Relaxed structures: Hf2PtS3Se3

In a sheet of Hf2PtS3Se3, one Se atom in 9 (site 1 of 3) was replaced by P or Bi. All runs used one cell of 27 atoms, in which the atoms and the in-plane lattice relaxed.

A sheet of Hf2PtS3Se3, relaxed in r2SCAN:
27
Lattice="7.9986 7.2282 0 -10.1644 3.593 0 0 0 16.48" pbc="T T F"
Se -8.243 3.978 6.568
Se 1.2 3.992 6.568
Se 0.478 7.599 6.568
S -1.246 1.626 6.917
S -4.669 2.817 6.87
S -1.968 5.233 6.917
S -5.391 6.424 6.87
S 4.052 6.438 6.87
S -2.69 8.841 6.917
Hf 2.602 2.397 8.167
Pt -0.728 3.606 8.228
Hf 1.88 6.004 8.167
Pt -1.449 7.213 8.228
Pt 7.993 7.227 8.228
Hf 1.158 9.611 8.167
Hf -3.315 1.212 8.292
Hf -4.037 4.819 8.292
Hf -4.759 8.427 8.292
S 0.511 1.978 9.525
S -0.211 5.585 9.525
S -0.933 9.192 9.525
Se -6.231 4.38 9.817
Se 3.211 4.394 9.817
Se 2.489 8.001 9.817
Se -2.62 3.227 9.9
Se -3.342 6.834 9.9
Se 6.1 6.848 9.9

P substituting for Se (site 1 of 3) in a sheet of Hf2PtS3Se3, 1 in 9, relaxed in r2SCAN:
27
Lattice="7.9647 7.1629 0 -10.1079 3.5458 0 0 0 16.48" pbc="T T F"
Se -8.192 3.936 6.582
Se 1.204 3.947 6.582
Se 0.535 7.532 6.565
S -5.386 6.347 6.835
S -1.236 1.609 6.889
S -4.666 2.793 6.873
S -1.943 5.173 6.854
S 4.019 6.359 6.873
S -2.66 8.756 6.854
Hf -3.31 1.194 8.245
Hf 2.625 2.382 8.211
Pt -0.736 3.569 8.225
Hf 1.864 5.943 8.195
Pt -1.512 7.123 8.229
Pt 7.945 7.155 8.225
Hf 1.15 9.511 8.195
Hf -3.949 4.832 8.282
Hf -4.643 8.299 8.282
S 0.497 1.956 9.534
S -0.255 5.536 9.546
S -0.963 9.071 9.546
Se -6.161 4.335 9.85
Se 3.232 4.36 9.85
Se 2.503 7.926 9.848
Se -2.61 3.188 9.912
P -3.32 6.761 9.857
Se 6.068 6.785 9.912

P substituting for Se (site 1 of 3) in a sheet of Hf2PtS3Se3, 1 in 9, relaxed in PBEsol:
27
Lattice="7.75 7.0479 0 -9.8655 3.5223 0 0 0 16.48" pbc="T T F"
Se -8 3.905 6.568
Se 1.164 3.888 6.568
Se 0.499 7.429 6.553
S -1.191 1.594 6.829
S -1.889 5.115 6.795
S -5.248 6.279 6.822
S -2.596 8.646 6.795
S -4.544 2.772 6.872
S 3.917 6.264 6.872
Hf -3.182 1.195 8.249
Hf 2.578 2.348 8.218
Pt -0.756 3.519 8.215
Hf 1.806 5.854 8.209
Pt -1.509 7.027 8.211
Pt 7.701 7.032 8.215
Hf 1.099 9.385 8.209
Hf -3.813 4.781 8.279
Hf -4.5 8.213 8.279
S 0.45 1.922 9.535
S -0.305 5.456 9.56
S -1.002 8.941 9.56
Se -6.017 4.293 9.876
Se 3.143 4.293 9.876
P -3.277 6.673 9.901
Se 2.413 7.812 9.869
Se -2.573 3.146 9.958
Se 5.881 6.677 9.958

Bi substituting for Se (site 1 of 3) in a sheet of Hf2PtS3Se3, 1 in 9, spin-polarized, relaxed in r2SCAN:
27
Lattice="8.0704 7.1918 0 -10.2166 3.5317 0 0 0 16.48" pbc="T T F"
Se 0.677 7.571 6.411
Se -8.303 3.921 6.539
Se 1.201 3.952 6.539
S -4.693 2.734 6.812
S -5.47 6.341 6.779
S 4.076 6.436 6.812
S -1.243 1.61 6.987
S -1.938 5.226 7.014
S -2.639 8.729 7.014
Hf -4.162 4.725 8.141
Hf 5.333 4.803 8.141
Hf 1.818 5.982 8.106
Hf 1.118 9.477 8.106
Hf 2.533 2.366 8.186
Hf -3.385 1.181 8.287
Pt -10.184 3.531 8.273
Pt -0.686 3.588 8.273
Pt -1.322 7.171 8.286
S 0.525 1.964 9.604
S -0.141 5.54 9.602
S -0.86 9.13 9.602
Se -6.239 4.32 9.763
Se 3.259 4.378 9.763
Se 2.528 7.941 9.792
Se -2.63 3.268 9.868
Se 6.185 6.738 9.868
Bi -3.257 6.783 10.283

Bi substituting for Se (site 1 of 3) in a sheet of Hf2PtS3Se3, 1 in 9, spin-polarized, relaxed in PBEsol:
27
Lattice="7.8714 7.0817 0 -9.9906 3.5068 0 0 0 16.48" pbc="T T F"
Se 0.649 7.472 6.383
Se -8.108 3.883 6.495
Se 1.176 3.907 6.495
S -5.375 6.266 6.74
S -4.597 2.685 6.791
S 3.956 6.364 6.791
S -1.181 1.599 6.989
S -1.873 5.165 7.02
S -2.566 8.63 7.02
Hf -4.111 4.661 8.114
Hf 5.165 4.727 8.114
Hf 1.732 5.893 8.115
Hf 1.041 9.346 8.115
Hf 2.409 2.318 8.173
Hf -3.309 1.173 8.299
Pt -9.92 3.514 8.287
Pt -0.639 3.55 8.287
Pt -1.236 7.094 8.274
S 0.498 1.935 9.666
S -0.156 5.471 9.656
S -0.864 9.008 9.656
Se -6.116 4.285 9.774
Se 3.169 4.303 9.774
Se 2.445 7.831 9.814
Se -2.577 3.256 9.879
Se 6.039 6.614 9.879
Bi -3.201 6.701 10.252
